Relaxed structures: Zn6S5Se

One point defect at a time was put into Zn6S5Se: S vacancy (site 1 of 3); S vacancy (site 3 of 3); Zn interstitial. The perfect cell has 24 atoms. Its lattice was held, and the atoms relaxed.

A neutral S vacancy (site 1 of 3) in Zn6S5Se (C222), 24-atom cell, relaxed in HSE06:
23
Lattice="5.4717 0 5.4713 -5.4717 0 5.4713 2.7358 -8.2038 0" pbc="T T T"
Zn 1.486 -4.156 1.334
S 2.881 -5.566 2.641
S 0.005 -2.821 2.684
Zn 1.384 -6.739 4.001
Zn 4.104 -4.102 4.008
Zn -1.368 -4.102 4.166
Zn 1.191 -1.594 4.217
S 5.469 -5.431 5.445
S 2.739 -2.772 5.445
Se 2.69 -8.188 5.482
S 0.005 -5.506 5.462
S -2.741 -2.698 5.462
Se -5.426 -0.015 5.482
Zn 1.25 -4.048 6.805
Zn 4.153 -6.806 6.857
Zn 4.054 -1.398 6.857
Zn -0.901 -7.208 7.037
Zn -1.835 -0.995 7.037
S -0.145 -2.638 8.112
S 2.731 -5.383 8.155
S 2.736 0 8.198
Zn 1.351 -1.465 9.472
Zn 1.545 -6.609 9.688

A neutral S vacancy (site 1 of 3) in Zn6S5Se (C222), 24-atom cell, relaxed in PBEsol:
23
Lattice="5.4029 0 5.4025 -5.4029 0 5.4025 2.7014 -8.1008 0" pbc="T T T"
Zn 1.467 -4.123 1.306
S 2.852 -5.508 2.611
S 0.009 -2.799 2.645
Zn 1.362 -6.658 3.958
Zn 4.052 -4.05 3.967
Zn -1.351 -4.05 4.127
Zn 1.218 -1.527 4.103
Se 2.644 -8.1 5.424
S -0.001 -5.448 5.413
S 5.399 -5.376 5.364
S -2.701 -2.653 5.413
S 2.705 -2.725 5.364
Se -5.345 -0.001 5.424
Zn 1.234 -3.978 6.709
Zn 4.094 -6.714 6.771
Zn 4.01 -1.387 6.771
Zn -0.891 -7.11 6.986
Zn -1.81 -0.991 6.986
S 2.693 -5.302 8.047
S -0.151 -2.593 8.013
S 2.701 0 8.095
Zn 1.34 -1.443 9.36
Zn 1.483 -6.574 9.505

A neutral S vacancy (site 1 of 3) in Zn6S5Se (C222), 24-atom cell, relaxed in r2SCAN:
23
Lattice="5.4357 0 5.4353 -5.4357 0 5.4353 2.7179 -8.15 0" pbc="T T T"
Zn 1.482 -4.136 1.322
S 2.87 -5.537 2.621
S 0.008 -2.808 2.663
Zn 1.375 -6.693 3.973
Zn 4.077 -4.075 3.981
Zn -1.359 -4.075 4.143
Zn 1.185 -1.581 4.183
Se 2.669 -8.137 5.448
S 0.003 -5.474 5.43
S 5.432 -5.397 5.406
S 2.722 -2.753 5.406
S -2.72 -2.675 5.43
Se -5.387 -0.013 5.448
Zn 4.125 -6.759 6.812
Zn 1.235 -4.014 6.757
Zn 4.029 -1.391 6.812
Zn -0.878 -7.177 7.004
Zn -1.84 -0.973 7.004
S 2.71 -5.342 8.098
S -0.152 -2.613 8.057
S 2.718 0 8.143
Zn 1.343 -1.457 9.408
Zn 1.533 -6.568 9.618

A neutral S vacancy (site 3 of 3) in Zn6S5Se (C222), 24-atom cell, relaxed in HSE06:
23
Lattice="5.4717 0 5.4713 -5.4717 0 5.4713 2.7358 -8.2038 0" pbc="T T T"
Zn 1.421 -4.053 1.283
Zn 3.853 -7.02 1.674
S 0.014 -2.79 2.695
S 2.687 -5.402 2.756
Zn 4.114 -4.114 4.1
Zn 1.282 -1.367 4.055
Zn 0.864 -6.358 4.224
Zn -0.935 -4.492 4.229
Se 2.559 -8.053 5.352
S -2.566 -2.891 5.369
S 2.719 -2.705 5.425
S 5.474 -5.453 5.458
Zn 4.093 -6.858 6.81
Zn -1.393 -1.415 6.769
Zn 4.076 -1.399 6.898
Zn 1.599 -3.922 7.01
S 5.473 -8.167 8.182
S 2.773 -5.472 8.201
S 0.006 -2.746 8.183
S -2.724 -0.03 8.203
Zn 1.329 -6.767 9.515
Zn 1.549 -1.473 9.512
Se 0.035 -0.044 10.879

A neutral S vacancy (site 3 of 3) in Zn6S5Se (C222), 24-atom cell, relaxed in PBEsol:
23
Lattice="5.4029 0 5.4025 -5.4029 0 5.4025 2.7014 -8.1008 0" pbc="T T T"
Zn 1.402 -4.004 1.269
Zn 3.818 -6.912 1.633
S 0.012 -8.047 2.696
S 2.637 -5.34 2.734
S 0.009 -2.765 2.671
Zn 4.058 -4.056 4.049
Zn 1.266 -1.338 3.995
Zn 0.852 -6.262 4.2
Zn -0.925 -4.428 4.196
Se 2.521 -7.938 5.283
S -2.524 -2.867 5.3
S 5.405 -5.385 5.39
S 2.681 -2.66 5.353
Zn 4.047 -6.768 6.733
Zn -1.373 -1.399 6.688
Zn 4.018 -1.382 6.823
Zn 1.546 -3.918 6.871
S 2.753 -5.393 8.107
S 0.005 -2.722 8.069
S -2.683 -0.025 8.093
Zn 1.319 -6.681 9.393
Zn 1.537 -1.474 9.377
Se 0.038 -0.059 10.736

A neutral S vacancy (site 3 of 3) in Zn6S5Se (C222), 24-atom cell, relaxed in r2SCAN:
23
Lattice="5.4357 0 5.4353 -5.4357 0 5.4353 2.7179 -8.15 0" pbc="T T T"
Zn 1.412 -4.025 1.273
Zn 3.828 -6.971 1.661
S 2.663 -5.368 2.74
S 0.011 -2.776 2.679
Zn 1.269 -1.352 4.025
Zn 4.084 -4.085 4.072
Zn 0.849 -6.303 4.208
Zn -0.916 -4.473 4.212
Se 2.536 -7.994 5.316
S -2.543 -2.879 5.332
S 5.438 -5.417 5.421
S 2.697 -2.682 5.387
Zn -1.385 -1.407 6.725
Zn 4.067 -6.811 6.766
Zn 4.047 -1.39 6.856
Zn 1.586 -3.904 6.956
S 5.44 -8.107 8.131
S 2.761 -5.433 8.15
S 0.005 -2.731 8.126
S -2.705 -0.028 8.147
Zn 1.546 -1.472 9.443
Zn 1.323 -6.722 9.451
Se 0.039 -0.049 10.805

A neutral Zn interstitial in Zn6S5Se (C222), 24-atom cell, relaxed in HSE06:
25
Lattice="5.4717 0 5.4713 -5.4717 0 5.4713 2.7358 -8.2038 0" pbc="T T T"
Zn 1.527 -4.176 1.376
S 5.433 -8.158 2.717
S 2.703 -5.603 2.732
S 0.119 -2.91 2.763
S -2.252 -0.725 3.186
Zn 0.599 -6.53 3.381
Zn 3.974 -4.073 3.934
Zn 1.372 -1.354 4.079
Zn -1.445 -3.995 4.228
S 5.537 -5.153 5.249
S -0.086 -5.485 5.416
S 2.704 -2.779 5.403
Se 2.907 -8.038 5.56
S -2.707 -2.699 5.652
Zn 1.195 -4.016 6.703
Zn -1.372 -6.837 6.815
Zn 4.238 -1.682 6.786
Zn -1.351 -1.207 6.84
Zn 4.556 -7.972 7.226
Zn 4.437 -5.604 7.212
S -0.113 -2.69 8.127
S 2.48 -5.111 8.277
Zn 1.267 -6.744 9.488
Zn 1.308 -1.662 9.646
Se -0.062 -0.028 10.869

A neutral Zn interstitial in Zn6S5Se (C222), 24-atom cell, relaxed in PBEsol:
25
Lattice="5.4029 0 5.4025 -5.4029 0 5.4025 2.7014 -8.1008 0" pbc="T T T"
Zn 1.495 -4.14 1.377
S 5.362 -8.058 2.675
S 2.673 -5.545 2.72
S 0.119 -2.86 2.732
S -2.171 -0.715 3.206
Zn 0.578 -6.443 3.325
Zn 3.922 -4.009 3.885
Zn 1.346 -1.323 4.027
Zn -1.427 -3.949 4.157
S 5.466 -5.089 5.178
S -0.081 -5.419 5.34
S 2.665 -2.73 5.335
Se 2.874 -7.892 5.493
S -2.68 -2.676 5.582
Zn 1.176 -3.963 6.609
Zn -1.352 -6.742 6.729
Zn 4.178 -1.644 6.702
Zn -1.336 -1.186 6.736
Zn 4.378 -5.587 7.107
Zn 4.513 -7.932 7.161
S -0.112 -2.648 8.016
S 2.448 -5.057 8.159
Zn 1.246 -6.657 9.359
Zn 1.291 -1.631 9.521
Se -0.064 -0.015 10.729

A neutral Zn interstitial in Zn6S5Se (C222), 24-atom cell, relaxed in r2SCAN:
25
Lattice="5.4357 0 5.4353 -5.4357 0 5.4353 2.7179 -8.15 0" pbc="T T T"
Zn 1.513 -4.156 1.372
S 5.399 -8.105 2.699
S 2.686 -5.574 2.721
S 0.125 -2.883 2.747
S -2.236 -0.716 3.167
Zn 0.584 -6.483 3.349
Zn 3.946 -4.047 3.908
Zn 1.363 -1.339 4.053
Zn -1.43 -3.97 4.196
S 5.496 -5.125 5.215
S -0.08 -5.453 5.38
S 2.686 -2.758 5.367
Se 2.882 -7.973 5.523
S -2.691 -2.688 5.617
Zn 1.186 -3.989 6.657
Zn 4.21 -1.667 6.74
Zn -1.359 -6.79 6.773
Zn -1.345 -1.201 6.793
Zn 4.521 -7.922 7.18
Zn 4.417 -5.583 7.172
S -0.114 -2.672 8.073
S 2.468 -5.081 8.216
Zn 1.261 -6.696 9.423
Zn 1.299 -1.651 9.582
Se -0.059 -0.022 10.797
